Relaxed structures: TiS3

The amount of Sc in TiS3 was varied, by putting it in place of one Ti atom in cells of 32 and 16 atoms. In each cell the atoms and the lattice relaxed.

Sc substituting for Ti in TiS3 (P21/m), 12.5% Sc, relaxed in r2SCAN+D3(BJ) (VASP):
32
Lattice="4.9995 6.799 -0.0078 4.9995 -6.799 -0.0078 -3.8912 0 -8.7709" pbc="T T T"
S 5.301 -0.848 -7.255
S 0.298 2.55 -7.262
S 0.308 -4.249 -7.237
S 3.272 -4.249 -7.21
S 0.301 -0.852 -7.247
S 3.277 -0.859 -7.221
S -1.723 -0.84 -7.213
S 3.282 2.55 -7.233
Ti 4.307 -2.548 -5.743
Ti -0.693 0.848 -5.735
Ti 4.304 0.845 -5.745
Ti 4.304 4.254 -5.745
S 1.8 -2.482 -4.859
S 1.802 0.845 -4.865
S 6.799 0.783 -4.867
S 1.802 4.254 -4.865
S 4.351 -4.249 -3.971
S 4.307 -0.85 -3.959
S -0.692 -0.849 -3.951
S 4.26 2.55 -3.973
Ti 6.801 -0.859 -3.081
Ti 1.801 -0.841 -3.073
Ti 1.801 2.55 -3.126
Sc 1.793 -4.249 -3.021
S 5.812 -2.591 -1.559
S 0.812 0.892 -1.551
S 2.828 0.892 -1.59
S 2.828 4.207 -1.59
S 2.836 -2.417 -1.479
S 7.835 0.718 -1.486
S 5.805 0.715 -1.438
S 5.805 4.384 -1.438

Sc substituting for Ti in TiS3 (P21/m), 12.5% Sc, relaxed in PBE+D3(BJ) (VASP):
32
Lattice="4.9276 6.7421 0.0059 4.9276 -6.7421 0.0059 -3.8593 0 -8.6881" pbc="T T T"
S 0.309 -4.214 -7.202
S 3.201 -0.851 -7.164
S -1.727 -0.834 -7.17
S 0.314 -0.844 -7.197
S 5.242 -0.841 -7.191
S 0.301 2.528 -7.223
S 3.195 2.528 -7.163
S 3.186 -4.214 -7.144
Ti 4.233 -2.527 -5.688
Ti -0.695 0.842 -5.694
Ti 4.232 0.839 -5.69
Ti 4.232 4.218 -5.69
S 1.761 -2.463 -4.816
S 1.763 0.838 -4.824
S 6.689 0.778 -4.81
S 1.763 4.219 -4.824
S 4.275 -4.214 -3.9
S -0.697 -0.842 -3.894
S 4.231 -0.843 -3.888
S 4.188 2.528 -3.904
Ti 1.763 2.528 -3.059
Ti 6.69 -0.857 -3.001
Ti 1.762 -0.828 -3.007
Sc 6.684 2.528 -2.941
S 2.801 0.885 -1.55
S 2.801 4.172 -1.55
S 5.692 -2.57 -1.499
S 0.764 0.884 -1.505
S 2.808 -2.403 -1.438
S 5.684 0.715 -1.377
S 7.736 0.717 -1.432
S 5.684 4.342 -1.377

Sc substituting for Ti in TiS3 (P21/m), 12.5% Sc, relaxed in LDA (SIESTA):
32
Lattice="4.884 6.6882 -0.016 4.884 -6.6882 -0.016 -3.7866 0 -8.5204" pbc="T T T"
S 0.325 -4.18 -7.116
S 3.135 -4.18 -7.051
S -1.727 -0.827 -7.066
S 0.342 -0.839 -7.096
S 3.157 -0.845 -7.082
S 5.226 -0.833 -7.112
S 0.319 2.508 -7.137
S 3.141 2.508 -7.069
Ti 4.208 -2.507 -5.627
Ti -0.676 0.835 -5.611
Ti 4.206 0.832 -5.63
Ti 4.206 4.184 -5.63
S 1.763 0.832 -4.758
S 6.645 0.774 -4.765
S 1.763 4.184 -4.758
S 1.761 -2.446 -4.749
S 4.256 -4.18 -3.838
S -0.669 -0.835 -3.812
S 4.215 -0.837 -3.828
S 4.176 2.508 -3.841
Ti 6.656 -0.853 -2.953
Ti 1.774 2.508 -2.985
Ti 1.772 -0.819 -2.937
Sc 6.65 2.508 -2.897
S 5.656 -2.546 -1.468
S 0.772 0.874 -1.452
S 2.837 0.876 -1.518
S 2.837 4.141 -1.518
S 2.842 -2.393 -1.415
S 5.647 0.719 -1.354
S 7.726 0.721 -1.431
S 5.647 4.297 -1.354

Sc substituting for Ti in TiS3 (P21/m), 25% Sc, relaxed in r2SCAN+D3(BJ) (VASP):
16
Lattice="-5.0332 -3.4093 0.0015 5.0332 -3.4093 -0.0015 -1.1066 3.4093 8.8498" pbc="T T T"
S -0.823 -0.852 1.544
S -2.824 -4.262 1.562
S -0.8 -4.262 1.578
S 2.187 -4.262 1.608
Ti -1.812 -2.557 3.069
Ti 3.221 -2.557 3.067
S -4.334 -2.606 3.923
S 0.699 -2.508 3.922
S -1.763 -0.852 4.843
S 3.172 -0.852 4.839
Sc -4.336 -0.852 5.714
Ti 0.702 -0.852 5.67
S 1.727 0.74 7.339
S -3.306 0.965 7.34
S -0.282 -2.443 7.39
S -0.282 0.738 7.39

Sc substituting for Ti in TiS3 (P21/m), 25% Sc, relaxed in PBE+D3(BJ) (VASP):
16
Lattice="-4.9504 -3.3732 -0.0083 4.9504 -3.3732 0.0083 -1.0712 3.3732 8.7679" pbc="T T T"
S -2.795 -4.216 1.516
S -0.754 -4.216 1.524
S -0.776 -0.843 1.492
S 2.134 -4.216 1.568
Ti -1.774 -2.53 3.017
Ti 3.176 -2.53 3.026
S -4.255 -2.58 3.863
S 0.695 -2.479 3.871
S -1.726 -0.843 4.811
S 3.126 -0.843 4.816
Sc -4.258 -0.843 5.693
Ti 0.697 -0.843 5.668
S 1.739 0.748 7.289
S -3.211 0.938 7.281
S -0.293 -2.434 7.354
S -0.293 0.747 7.354

Sc substituting for Ti in TiS3 (P21/m), 25% Sc, relaxed in LDA (SIESTA):
16
Lattice="-4.9045 -3.3415 0.0116 4.9045 -3.3415 -0.0116 -1.0962 3.3415 8.6202" pbc="T T T"
S -0.778 -0.835 1.443
S -2.825 -4.177 1.478
S -0.757 -4.177 1.471
S 2.06 -4.177 1.506
Ti 3.121 -2.506 2.942
Ti -1.783 -2.506 2.954
S -4.237 -2.555 3.805
S 0.667 -2.458 3.793
S -1.728 -0.835 4.748
S 3.083 -0.835 4.733
Sc -4.231 -0.835 5.631
Ti 0.679 -0.835 5.589
S 1.745 0.75 7.171
S -3.16 0.921 7.182
S -0.313 -2.419 7.258
S -0.313 0.748 7.258
